Relaxed structures: GeSiN2O

Biaxial strain was applied to GeSiN2O in the (001) plane. Positive strain is tensile. Indices refer to the conventional cell of the ordered crystal (Cm). The atoms and the rest of the lattice relaxed, so that the only stress is the imposed one.

GeSiN2O (Cm), +0.5% biaxial strain in the (001) plane, relaxed in r2SCAN (VASP):
{"group": "Cm", "cell": {"a": 10.225, "b": 2.993, "c": 4.765, "beta": 117.52}, "sites": [["Ge", "2a", 0.3217, 0, 0.0738], ["N", "2a", 0.21, 0, 0.2861], ["N", "2a", 0.287, 0.5, 0.8357], ["O", "2a", 0.0061, 0.5, 0.3741], ["Si", "2a", 0.1752, 0.5, 0.4298]]}

GeSiN2O (Cm), +0.5% biaxial strain in the (001) plane, relaxed in PBEsol (Quantum ESPRESSO):
{"group": "Cm", "cell": {"a": 10.246, "b": 2.999, "c": 4.771, "beta": 117.52}, "sites": [["Ge", "2a", 0.3221, 0, 0.0736], ["N", "2a", 0.2093, 0, 0.2839], ["N", "2a", 0.2878, 0.5, 0.8354], ["O", "2a", 0.006, 0.5, 0.378], ["Si", "2a", 0.1747, 0.5, 0.4286]]}

GeSiN2O (Cm), +1% biaxial strain in the (001) plane, relaxed in r2SCAN (VASP):
{"group": "Cm", "cell": {"a": 10.264, "b": 3.008, "c": 4.756, "beta": 117.53}, "sites": [["Ge", "2a", 0.3217, 0, 0.5689], ["N", "2a", 0.2104, 0, 0.1336], ["N", "2a", 0.2864, 0.5, 0.7362], ["O", "2a", 0.0064, 0.5, 0.641], ["Si", "2a", 0.1751, 0.5, 0.9209]]}

GeSiN2O (Cm), +1% biaxial strain in the (001) plane, relaxed in PBEsol (Quantum ESPRESSO):
{"group": "Cm", "cell": {"a": 10.282, "b": 3.014, "c": 4.763, "beta": 117.49}, "sites": [["Ge", "2a", 0.322, 0, 0.5698], ["N", "2a", 0.2099, 0, 0.1345], ["N", "2a", 0.2871, 0.5, 0.7379], ["O", "2a", 0.0064, 0.5, 0.6372], ["Si", "2a", 0.1746, 0.5, 0.9211]]}

GeSiN2O (Cm), +1.5% biaxial strain in the (001) plane, relaxed in r2SCAN (VASP):
{"group": "Cm", "cell": {"a": 10.264, "b": 3.023, "c": 4.747, "beta": 117.12}, "sites": [["Ge", "2a", 0.3216, 0, 0.5681], ["N", "2a", 0.2108, 0, 0.1333], ["N", "2a", 0.2859, 0.5, 0.7341], ["O", "2a", 0.0068, 0.5, 0.6439], ["Si", "2a", 0.1749, 0.5, 0.9211]]}

GeSiN2O (Cm), +1.5% biaxial strain in the (001) plane, relaxed in PBEsol (Quantum ESPRESSO):
{"group": "Cm", "cell": {"a": 10.282, "b": 3.029, "c": 4.754, "beta": 117.09}, "sites": [["Ge", "2a", 0.3219, 0, 0.569], ["N", "2a", 0.2104, 0, 0.1342], ["N", "2a", 0.2865, 0.5, 0.7357], ["O", "2a", 0.0067, 0.5, 0.6402], ["Si", "2a", 0.1745, 0.5, 0.9214]]}

GeSiN2O (Cm), +1.5% biaxial strain in the (001) plane, other dimensions held, relaxed in r2SCAN (VASP):
{"group": "Cm", "cell": {"a": 10.31, "b": 3.023, "c": 4.789, "beta": 117.57}, "sites": [["Ge", "2a", 0.3208, 0, 0.5673], ["N", "2a", 0.2134, 0, 0.1331], ["N", "2a", 0.2834, 0.5, 0.7291], ["O", "2a", 0.0065, 0.5, 0.6497], ["Si", "2a", 0.1759, 0.5, 0.9212]]}

GeSiN2O (Cm), +1.5% biaxial strain in the (001) plane, other dimensions held, relaxed in PBEsol (Quantum ESPRESSO):
{"group": "Cm", "cell": {"a": 10.329, "b": 3.029, "c": 4.796, "beta": 117.54}, "sites": [["Ge", "2a", 0.3211, 0, 0.5683], ["N", "2a", 0.2129, 0, 0.134], ["N", "2a", 0.2842, 0.5, 0.731], ["O", "2a", 0.0064, 0.5, 0.6457], ["Si", "2a", 0.1755, 0.5, 0.9215]]}
